Relaxed structures: Cr3Co

Films of Cr3Co with (001) faces were cut to different thicknesses. Each has the bulk's composition, and bare surfaces. Indices refer to the conventional cell of the ordered crystal (Cmcm). On the cubic axes of the simpler crystal in which Cr and Co aren't told apart, (001) is of the type {110}. The in-plane lattice was held at the bulk's, and all atoms relaxed.

The (001) surface of Cr3Co (Cmcm), 4.0 Å film, spin-polarized, relaxed in PBEsol (doubtful):
8
Lattice="4.8731 -0.0006 0 -1.666 4.5795 0 0 0 14.9915" pbc="T T F"
Cr 1.608 0.518 6.532
Cr 3.27 2.891 6.532
Cr 4.037 0.585 6.608
Co 0.843 2.822 6.637
Co 2.364 1.757 8.354
Cr -0.83 3.994 8.383
Cr -0.063 1.688 8.459
Cr 1.599 4.061 8.459

The (001) surface of Cr3Co (Cmcm), 6.0 Å film, spin-polarized, relaxed in PBEsol (doubtful):
12
Lattice="4.8731 -0.0006 0 -1.666 4.5795 0 0 0 16.9829" pbc="T T F"
Cr 1.592 0.548 6.499
Cr 3.236 2.895 6.499
Cr 4.048 0.578 6.625
Co 0.796 2.855 6.656
Cr -0.054 1.672 8.491
Co 2.346 1.769 8.491
Cr -0.811 3.981 8.491
Cr 1.617 4.058 8.491
Co 0.796 2.855 10.327
Cr 4.048 0.578 10.358
Cr 1.592 0.548 10.484
Cr 3.236 2.895 10.484

The (001) surface of Cr3Co (Cmcm), 8.0 Å film, spin-polarized, relaxed in PBEsol (doubtful):
16
Lattice="4.8731 -0.0006 0 -1.666 4.5795 0 0 0 18.9744" pbc="T T F"
Cr 1.608 0.533 6.502
Cr 3.256 2.886 6.502
Cr 4.062 0.567 6.618
Co 0.821 2.838 6.638
Cr -0.025 1.678 8.477
Co 2.389 1.739 8.469
Cr -0.806 3.977 8.486
Cr 1.622 4.029 8.477
Cr 1.585 0.55 10.497
Cr 4.013 0.602 10.488
Co 0.818 2.84 10.505
Cr 3.232 2.901 10.497
Co 2.386 1.741 12.336
Cr -0.855 4.012 12.356
Cr -0.049 1.693 12.473
Cr 1.599 4.046 12.473
